Relaxed structures: LaSc2Zn

In LaSc2Zn, one Sc atom in 16 was replaced by Zr or Lu. All runs used one cell of 32 atoms, in which the atoms and the lattice relaxed.

LaSc2Zn (P4/mmm), relaxed in HSEsol:
{"group": "P4/mmm", "cell": {"a": 3.351, "c": 8.665}, "sites": [["La", "1a", 0, 0, 0], ["Sc", "2h", 0.5, 0.5, 0.3115], ["Zn", "1b", 0, 0, 0.5]]}

LaSc2Zn (P4/mmm), relaxed in HSE06:
{"group": "P4/mmm", "cell": {"a": 3.393, "c": 8.766}, "sites": [["La", "1a", 0, 0, 0], ["Sc", "2h", 0.5, 0.5, 0.3118], ["Zn", "1b", 0, 0, 0.5]]}

Zr substituting for Sc in LaSc2Zn (P4/mmm), 1 in 16, relaxed in r2SCAN:
{"group": "I4mm", "cell": {"a": 9.548, "c": 17.285}, "sites": [["La", "8d", 0, 0.2422, 0.0029], ["La", "8d", 0, 0.2434, 0.4993], ["Sc", "2a", 0, 0, 0.3421], ["Sc", "2a", 0, 0, 0.6565], ["Sc", "2a", 0, 0, 0.8429], ["Sc", "4b", 0, 0.5, 0.1555], ["Sc", "4b", 0, 0.5, 0.3449], ["Sc", "8c", 0.249, 0.249, 0.1554], ["Sc", "8c", 0.2493, 0.2493, 0.844], ["Zn", "8d", 0, 0.2521, 0.7491], ["Zn", "8d", 0, 0.2522, 0.2501], ["Zr", "2a", 0, 0, 0.1545]]}

Zr substituting for Sc in LaSc2Zn (P4/mmm), 1 in 16, relaxed in PBEsol:
{"group": "I4mm", "cell": {"a": 9.517, "c": 16.374}, "sites": [["La", "8d", 0, 0.2415, 0.002], ["La", "8d", 0, 0.2421, 0.4995], ["Sc", "2a", 0, 0, 0.344], ["Sc", "2a", 0, 0, 0.654], ["Sc", "2a", 0, 0, 0.8447], ["Sc", "4b", 0, 0.5, 0.1513], ["Sc", "4b", 0, 0.5, 0.3491], ["Sc", "8c", 0.2487, 0.2487, 0.1524], ["Sc", "8c", 0.2493, 0.2493, 0.8475], ["Zn", "8d", 0, 0.2533, 0.7493], ["Zn", "8d", 0, 0.2537, 0.2502], ["Zr", "2a", 0, 0, 0.1526]]}

Zr substituting for Sc in LaSc2Zn (P4/mmm), 1 in 16, relaxed in HSE06:
{"group": "I4mm", "cell": {"a": 9.591, "c": 17.472}, "sites": [["La", "8d", 0, 0.2402, 0.003], ["La", "8d", 0, 0.2412, 0.4994], ["Sc", "2a", 0, 0, 0.3424], ["Sc", "2a", 0, 0, 0.6568], ["Sc", "2a", 0, 0, 0.8431], ["Sc", "4b", 0, 0.5, 0.1548], ["Sc", "4b", 0, 0.5, 0.3453], ["Sc", "8c", 0.2491, 0.2491, 0.155], ["Sc", "8c", 0.2496, 0.2496, 0.8443], ["Zn", "8d", 0, 0.2528, 0.2497], ["Zn", "8d", 0, 0.2529, 0.7492], ["Zr", "2a", 0, 0, 0.1552]]}

Lu substituting for Sc in LaSc2Zn (P4/mmm), 1 in 16, relaxed in r2SCAN:
{"group": "I4mm", "cell": {"a": 9.566, "c": 17.4}, "sites": [["La", "8d", 0, 0.2543, 0.4998], ["La", "8d", 0, 0.2558, 0.9989], ["Lu", "2a", 0, 0, 0.1529], ["Sc", "2a", 0, 0, 0.3443], ["Sc", "2a", 0, 0, 0.656], ["Sc", "2a", 0, 0, 0.8441], ["Sc", "4b", 0, 0.5, 0.1568], ["Sc", "4b", 0, 0.5, 0.3436], ["Sc", "8c", 0.2484, 0.2484, 0.6565], ["Sc", "8c", 0.2497, 0.2497, 0.3437], ["Zn", "8d", 0, 0.2495, 0.7505], ["Zn", "8d", 0, 0.2516, 0.2511]]}

Lu substituting for Sc in LaSc2Zn (P4/mmm), 1 in 16, relaxed in PBEsol:
{"group": "I4mm", "cell": {"a": 9.538, "c": 16.472}, "sites": [["La", "8d", 0, 0.254, 0.4998], ["La", "8d", 0, 0.2556, 0.999], ["Lu", "2a", 0, 0, 0.15], ["Sc", "2a", 0, 0, 0.3477], ["Sc", "2a", 0, 0, 0.6526], ["Sc", "2a", 0, 0, 0.8477], ["Sc", "4b", 0, 0.5, 0.1536], ["Sc", "4b", 0, 0.5, 0.3465], ["Sc", "8c", 0.249, 0.249, 0.6531], ["Sc", "8c", 0.25, 0.25, 0.847], ["Zn", "8d", 0, 0.249, 0.7502], ["Zn", "8d", 0, 0.2516, 0.2513]]}

Lu substituting for Sc in LaSc2Zn (P4/mmm), 1 in 16, relaxed in HSEsol:
{"group": "I4mm", "cell": {"a": 9.5, "c": 17.333}, "sites": [["La", "8d", 0, 0.2606, 0.4997], ["La", "8d", 0, 0.2624, 0.9989], ["Lu", "2a", 0, 0, 0.1496], ["Sc", "2a", 0, 0, 0.3462], ["Sc", "2a", 0, 0, 0.6541], ["Sc", "2a", 0, 0, 0.8464], ["Sc", "4b", 0, 0.5, 0.1572], ["Sc", "4b", 0, 0.5, 0.3431], ["Sc", "8c", 0.248, 0.248, 0.6559], ["Sc", "8c", 0.2495, 0.2495, 0.3444], ["Zn", "8d", 0, 0.247, 0.7507], ["Zn", "8d", 0, 0.2495, 0.2512]]}

Lu substituting for Sc in LaSc2Zn (P4/mmm), 1 in 16, relaxed in HSE06:
{"group": "I4mm", "cell": {"a": 9.618, "c": 17.573}, "sites": [["La", "8d", 0, 0.2574, 0.4998], ["La", "8d", 0, 0.2592, 0.9986], ["Lu", "2a", 0, 0, 0.1508], ["Sc", "2a", 0, 0, 0.3455], ["Sc", "2a", 0, 0, 0.6551], ["Sc", "2a", 0, 0, 0.8453], ["Sc", "4b", 0, 0.5, 0.157], ["Sc", "4b", 0, 0.5, 0.3433], ["Sc", "8c", 0.2479, 0.2479, 0.6562], ["Sc", "8c", 0.2495, 0.2495, 0.3441], ["Zn", "8d", 0, 0.2484, 0.7508], ["Zn", "8d", 0, 0.2509, 0.2512]]}
